Computed properties of La3Pt3Ni (Imm2)

The starting structure is a calculated one from the Alexandria database (agm005963436).

The geometry is from r2SCAN (our DFT code, 500 eV cutoff) under symmetry constraints. Single-point runs followed with the hybrid HSE06 (our DFT code). Values from PBEsol (our DFT code) and the machine-learned potential PET-OMat-S follow a separate relaxation.

Computing times, on virtual CPUs of a shared AMD EPYC server
Method | k-points | One run
r2SCAN (our DFT code) | 10×10×10 | 2.3 min on 2 CPUs
r2SCAN (VASP) | 10×10×10 | not given
PBEsol (our DFT code) | 10×10×10 | 95 s on 2 CPUs
r2SCAN (our DFT code, second run) | 10×10×10 | 2.5 min on 1 CPU
HSE06 (our DFT code) | 10×10×10 | 2.2 min on 16 CPUs
HSE12s (our DFT code) | 10×10×10 | 2 min on 16 CPUs
PET-OMat-S | n/a | under 1 s on 1 CPU
One run is the wall time to compute the 7-atom cell from scratch, at fixed geometry with those k-points, plus any analysis of its bands, orbitals and charges, which differs between methods.

The properties listed below are for a state with no moment on Ni. HSE06 tends to make a metal's bands too wide and its moments too large, so a GGA is often nearer to measurement. The density of states is a broadened average over interpolated bands, and can be 20% or more from the value at the Fermi level itself.

Property | Method and value
Formation energy (eV/atom) | r2SCAN gives −1.032, PBEsol gives −0.896, PET-OMat-S gives −0.977
Volume per atom (Å³) | r2SCAN gives 23.56, PBEsol gives 22.70, PET-OMat-S gives 23.82
Bulk modulus (GPa) | PBEsol gives 97, PET-OMat-S gives 84
Density of states at E_F (states/eV per atom) | r2SCAN gives 0.75, HSE06 gives 0.58, PBEsol gives 0.73
Shear modulus (GPa) | PBEsol gives 22, PET-OMat-S gives 18
Debye temperature from elasticity (K) | PBEsol gives 167, PET-OMat-S gives 155

It has no band gap in r2SCAN. It has none in HSE06 or HSE12s either.

At 0 K, PBEsol finds no imaginary vibration at the zone centre.

data_La3Pt3Ni
_symmetry_space_group_name_H-M 'Imm2'
_symmetry_Int_Tables_number 44
_cell_length_a 4.074
_cell_length_b 4.332
_cell_length_c 18.689
_cell_angle_alpha 90
_cell_angle_beta 90
_cell_angle_gamma 90
loop_
_atom_site_label
_atom_site_fract_x
_atom_site_fract_y
_atom_site_fract_z
Ni1 0 0.5 0.3909
La1 0 0 0.9998
La2 0 0 0.6359
La3 0.5 0 0.3182
Pt1 0 0 0.4631
Pt2 0 0 0.1628
Pt3 0 0.5 0.261